Crystal record: SrCa3Mn4O12 (Pm)

The starting structure is Materials Project mp-1094044.

Method
VASP relaxed the atoms and the lattice in PBE+U, with PBE PAW potentials (O, Ca_pv, Mn_pv, Sr_sv), a 520 eV cutoff, Gaussian smearing of 0.05 eV, U = 3.9 eV on Mn d and 4×3×4 k-points along the computed cell's own vectors. r2SCAN was run once at that geometry, with no U, from the same starting spins. The spins are collinear and spin–orbit coupling is left out, so no moment has an orbital part. An atom's moment is the part within a sphere round it, so the atoms' moments needn't add up to the cell's. In a test, such moments on V to Ni lay typically 0.2 to 0.4 μB from measured ordered moments. In a test, a search of spin orders like the one below ended with antiparallel spins for three in four known antiferromagnets, and with parallel ones for seven in eight ferromagnets.

Computing times, on virtual CPUs of a shared server
Method | k-points | Work | Runs | Total CPU time
PBE+U (VASP) | 4×3×4 | 1 cell of 20 atoms, relaxed | 4 | 61 min
r2SCAN (VASP) | 4×3×4 | 1 cell of 20 atoms, fixed geometry | 1 | 39 min
A total includes any relaxation, mostly from another method's geometry, and further runs for band edges, spin states, other properties or references, whose cells and meshes can differ.

The PBE+U formation energy is against the pure elements, each relaxed by the same method but with no U on Mn. It includes the fitted corrections of Wang et al. (2021) that the Materials Project uses: −0.687 eV for each O and −1.668 eV for each Mn. In a test on known compounds, such values lay typically 0.05 eV per atom from measured enthalpies, and over 0.18 in one case of ten. It doesn't show whether the crystal is stable against other compounds.

Structure
The crystal is monoclinic, Pm (No. 6), with a = 5.371 Å, b = 7.612 Å, c = 5.412 Å, β = 90.1°. These and the sites are of the conventional cell, and the computed one has 20 atoms.

Element | Site | Position | Spin moment in PBE+U (μB) | Spin moment in r2SCAN (μB)
O | 2c | 0.2904, 0.2913, 0.7116 | −0.08 | 0.01
O | 2c | 0.7945, 0.2137, 0.7935 | −0.09 | 0.00
O | 2c | 0.2126, 0.2919, 0.2137 | −0.08 | 0.01
O | 2c | 0.7155, 0.2238, 0.2837 | −0.07 | 0.02
O | 1b | 0.9230, 1/2, 0.5249 | −0.09 | 0.00
O | 1a | 0.4260, 0, 0.9994 | −0.07 | 0.01
O | 1b | 0.5757, 1/2, 0.0132 | −0.08 | 0.01
O | 1a | 0.0530, 0, 0.4789 | −0.06 | 0.03
Ca | 1b | 0.0075, 1/2, 0.9609 | 0.01 | 0.02
Ca | 1b | 0.4920, 1/2, 0.4546 | 0.01 | 0.01
Ca | 1a | 0.9917, 0, 0.0412 | 0.01 | 0.01
Mn | 2c | 0.5012, 0.2526, 0.9973 | 3.19 | 2.88
Mn | 2c | 0.9990, 0.2531, 0.4997 | 3.18 | 2.88
Sr | 1a | 0.5047, 0, 0.5280 | 0.00 | 0.00

Results
Property | Method and value
Net spin moment of the 20-atom cell | PBE+U gives 12.00 μB, r2SCAN gives 12.00 μB
Formation energy | PBE+U gives −2.490 eV/atom
Volume | PBE+U gives 11.06 Å³ per atom

In PBE+U the state given has parallel spins, and a gap at the computed k-points. Its spins started with sizes of 5 μB on Mn. The crystal was first relaxed from a start with parallel spins, and two other patterns of signs were then tried at that geometry. The first state is the one given. The nearest other had antiparallel spins that cancel, and lay 8 meV per atom of Mn above it. So small a difference leaves the true order open. The relaxation kept the symmetry of the atoms and their starting spins. Any distortions of under 0.02 Å were then averaged out.